Relaxed structures: Co3O4

In Co3O4, every Co atom was replaced by Mn, Ga or Ru. Each began in the structure of Co3O4, and the atoms and the lattice relaxed within its symmetry.

Ga3O4 (Fd-3m), unstable to distortion according to a learned potential, relaxed in PBE (VASP):
{"group": "Fd-3m", "origin": 2, "cell": {"a": 8.626}, "sites": [["Ga", "8b", 0.125, 0.125, 0.625], ["Ga", "16c", 0, 0, 0], ["O", "32e", 0.0124, 0.0124, 0.2376]]}

Ru3O4 (Fd-3m), spin-polarized, unstable to distortion according to a learned potential, relaxed in PBE (VASP) (doubtful):
{"group": "Fd-3m", "origin": 2, "cell": {"a": 8.659}, "sites": [["O", "32e", 0.0102, 0.0102, 0.2398], ["Ru", "8b", 0.125, 0.125, 0.625], ["Ru", "16c", 0, 0, 0]]}

Ga3O4 (Fd-3m), held on the lattice of Co3O4, relaxed in PBE (VASP):
{"group": "Fd-3m", "origin": 2, "cell": {"a": 8.094}, "sites": [["Ga", "8b", 0.125, 0.125, 0.625], ["Ga", "16c", 0, 0, 0], ["O", "32e", 0.01, 0.01, 0.24]]}
